Relaxed structures: SiC

Biaxial strain was applied to SiC in the (10-10) plane. Positive strain is tensile. The atoms and the rest of the lattice relaxed, so that the only stress is the imposed one.

SiC (P63mc), -1% biaxial strain in the (10-10) plane, relaxed in PBEsol+D3(BJ) (VASP):
{"group": "Cmc2_1", "cell": {"a": 3.032, "b": 5.325, "c": 14.876}, "sites": [["C", "4a", 0, 0.0036, 0.1258], ["C", "4a", 0, 0.3345, 0.9586], ["C", "4a", 0, 0.3345, 0.2921], ["Si", "4a", 0, 0.0025, 0.0002], ["Si", "4a", 0, 0.3335, 0.8333], ["Si", "4a", 0, 0.3355, 0.1668]]}

SiC (P63mc), -1% biaxial strain in the (10-10) plane, relaxed in r2SCAN+D4 (our DFT code):
{"group": "Cmc2_1", "cell": {"a": 3.041, "b": 5.337, "c": 14.921}, "sites": [["C", "4a", 0, 0.0032, 0.1258], ["C", "4a", 0, 0.3344, 0.9586], ["C", "4a", 0, 0.3344, 0.2921], ["Si", "4a", 0, 0.0022, 0.0002], ["Si", "4a", 0, 0.3334, 0.8334], ["Si", "4a", 0, 0.3353, 0.1669]]}

SiC (P63mc), -0.5% biaxial strain in the (10-10) plane, relaxed in PBEsol+D3(BJ) (VASP):
{"group": "Cmc2_1", "cell": {"a": 3.047, "b": 5.315, "c": 14.952}, "sites": [["C", "4a", 0, 0.0018, 0.1257], ["C", "4a", 0, 0.3339, 0.9586], ["C", "4a", 0, 0.3339, 0.2921], ["Si", "4a", 0, 0.0012, 0.0002], ["Si", "4a", 0, 0.3334, 0.8334], ["Si", "4a", 0, 0.3344, 0.1669]]}

SiC (P63mc), -0.5% biaxial strain in the (10-10) plane, relaxed in r2SCAN+D4 (our DFT code):
{"group": "Cmc2_1", "cell": {"a": 3.056, "b": 5.328, "c": 14.997}, "sites": [["C", "4a", 0, 0.0016, 0.1257], ["C", "4a", 0, 0.3338, 0.9585], ["C", "4a", 0, 0.3339, 0.2921], ["Si", "4a", 0, 0.0011, 0.0002], ["Si", "4a", 0, 0.3334, 0.8334], ["Si", "4a", 0, 0.3343, 0.167]]}

SiC (P63mc), +0.5% biaxial strain in the (10-10) plane, relaxed in PBEsol+D3(BJ) (VASP):
{"group": "Cmc2_1", "cell": {"a": 3.078, "b": 5.296, "c": 15.102}, "sites": [["C", "4a", 0, 0.0017, 0.6256], ["C", "4a", 0, 0.3328, 0.2919], ["C", "4a", 0, 0.3328, 0.9584], ["Si", "4a", 0, 0.0012, 0.5003], ["Si", "4a", 0, 0.3323, 0.1671], ["Si", "4a", 0, 0.3333, 0.8336]]}

SiC (P63mc), +0.5% biaxial strain in the (10-10) plane, relaxed in r2SCAN+D4 (our DFT code):
{"group": "Cmc2_1", "cell": {"a": 3.087, "b": 5.312, "c": 15.148}, "sites": [["C", "4a", 0, 0.0015, 0.8744], ["C", "4a", 0, 0.3328, 0.208], ["C", "4a", 0, 0.3328, 0.5416], ["Si", "4a", 0, 0.001, 0.9997], ["Si", "4a", 0, 0.3324, 0.3329], ["Si", "4a", 0, 0.3333, 0.6665]]}

SiC (P63mc), +1% biaxial strain in the (10-10) plane, relaxed in PBEsol+D3(BJ) (VASP):
{"group": "Cmc2_1", "cell": {"a": 3.093, "b": 5.287, "c": 15.177}, "sites": [["C", "4a", 0, 0.0033, 0.8745], ["C", "4a", 0, 0.3322, 0.2081], ["C", "4a", 0, 0.3323, 0.5416], ["Si", "4a", 0, 0.0023, 0.9996], ["Si", "4a", 0, 0.3313, 0.3329], ["Si", "4a", 0, 0.3332, 0.6664]]}

SiC (P63mc), +1% biaxial strain in the (10-10) plane, relaxed in r2SCAN+D4 (our DFT code):
{"group": "Cmc2_1", "cell": {"a": 3.102, "b": 5.304, "c": 15.223}, "sites": [["C", "4a", 0, 0.003, 0.8745], ["C", "4a", 0, 0.3323, 0.2081], ["C", "4a", 0, 0.3324, 0.5416], ["Si", "4a", 0, 0.002, 0.9997], ["Si", "4a", 0, 0.3315, 0.3329], ["Si", "4a", 0, 0.3333, 0.6664]]}

SiC (P63mc), +1% biaxial strain in the (10-10) plane, other dimensions held, relaxed in PBEsol+D3(BJ) (VASP):
{"group": "Cmc2_1", "cell": {"a": 3.093, "b": 5.305, "c": 15.177}, "sites": [["C", "4a", 0, 0.0024, 0.8745], ["C", "4a", 0, 0.3325, 0.2081], ["C", "4a", 0, 0.3326, 0.5416], ["Si", "4a", 0, 0.0017, 0.9996], ["Si", "4a", 0, 0.3319, 0.3329], ["Si", "4a", 0, 0.3332, 0.6664]]}

SiC (P63mc), +1% biaxial strain in the (10-10) plane, other dimensions held, relaxed in r2SCAN+D4 (our DFT code):
{"group": "Cmc2_1", "cell": {"a": 3.102, "b": 5.32, "c": 15.223}, "sites": [["C", "4a", 0, 0.0023, 0.8744], ["C", "4a", 0, 0.3326, 0.2081], ["C", "4a", 0, 0.3326, 0.5416], ["Si", "4a", 0, 0.0015, 0.9997], ["Si", "4a", 0, 0.3319, 0.3329], ["Si", "4a", 0, 0.3333, 0.6664]]}
